Relaxed structures: CeSi

Films of CeSi with (010) faces were cut to different thicknesses. Each has the bulk's composition, and bare surfaces. The in-plane lattice was held at the bulk's, and all atoms relaxed.

The (010) surface of CeSi (Pnma), 3.8 Å film, spin-polarized, relaxed in PBEsol (VASP):
8
Lattice="5.728 0 0 0 8.108 0 0 0 14.9173" pbc="T T F"
Ce 2.231 1.519 6.45
Ce 0.633 5.573 6.45
Si 4.979 0.263 6.586
Si 3.613 4.317 6.586
Si 2.115 3.791 8.332
Si 0.749 7.845 8.332
Ce 5.095 2.535 8.467
Ce 3.497 6.589 8.467

The (010) surface of CeSi (Pnma), 5.8 Å film, spin-polarized, relaxed in PBEsol (VASP):
12
Lattice="5.728 0 0 0 8.108 0 0 0 16.8345" pbc="T T F"
Si 5.315 0.282 6.455
Ce 2.406 1.463 6.525
Si 3.277 4.336 6.455
Ce 0.458 5.517 6.525
Ce 4.937 2.573 8.417
Si 2.028 3.804 8.417
Ce 3.655 6.627 8.417
Si 0.836 7.858 8.417
Ce 2.406 1.463 10.309
Ce 0.458 5.517 10.309
Si 5.315 0.282 10.379
Si 3.277 4.336 10.379
